Relaxed structures from a DFT study of Ti on La's site in La2O3 (P-3m1)

They can include metastable forms and reference structures, such as a clean host or a free molecule. Learned potentials proposed many of the starting structures, and made any amorphous part.

A periodic cell (La23O36Ti, charge -2, atomic moments summing to 0.8 μB), relaxed in r2SCAN:
60
Lattice="7.8705 0 -6.1266 -3.9353 6.8161 -6.1266 3.9353 6.8161 6.1266" pbc="T T T"
O 3.972 9.084 -8.488
O 1.973 5.727 -8.321
O 5.9 5.634 -8.188
La 1.989 8.032 -7.691
La 5.875 7.954 -7.72
La 3.904 4.552 -7.596
O 3.903 6.936 -6.177
O -0.016 6.76 -6.144
O 5.823 10.217 -6.148
O 5.895 3.393 -6.017
La 3.945 2.331 -4.575
La -2.015 5.661 -4.577
La 1.851 5.738 -4.607
La 5.846 5.666 -4.592
La 7.888 9.043 -4.587
La -0.08 9.107 -4.634
La 3.93 9.101 -4.636
La 5.921 12.481 -4.644
Ti 7.149 2.689 -4.259
O 5.977 1.143 -4.073
O 7.882 4.486 -4.118
O 3.795 4.639 -4.024
O -1.837 7.83 -3.973
O 1.934 8.001 -3.979
O 3.938 11.374 -3.955
O -0.04 4.524 -3.895
O 5.9 7.986 -3.939
O 7.844 11.311 -3.89
O 3.86 2.188 -2.169
O 1.924 5.718 -2.166
O 9.775 5.659 -2.219
O 5.907 5.804 -2.168
O -0.02 9.085 -2.176
O 3.916 9.109 -2.175
O 1.986 12.516 -2.187
O -0.002 2.257 -2.121
O 7.895 9.082 -2.09
La 3.961 4.511 -1.581
La 7.802 4.51 -1.579
La 1.948 7.969 -1.521
La 5.89 8.004 -1.483
La -0.018 11.369 -1.534
La 3.94 11.396 -1.521
La 1.929 1.127 -1.411
La 0.034 4.491 -1.388
La 9.867 7.922 -1.406
O 5.98 3.405 -0.082
O 2.255 3.564 -0.142
O -0.044 13.298 -0.122
O 7.872 6.819 0.048
O 3.927 6.866 0.033
O 1.945 10.185 0.025
O 5.848 10.282 -0.037
O 0.056 6.859 0.052
La 1.998 5.684 1.479
La 5.928 5.731 1.511
La 3.914 9.089 1.547
O 3.968 4.568 2.159
O 1.977 7.957 2.231
O 5.874 7.976 2.182
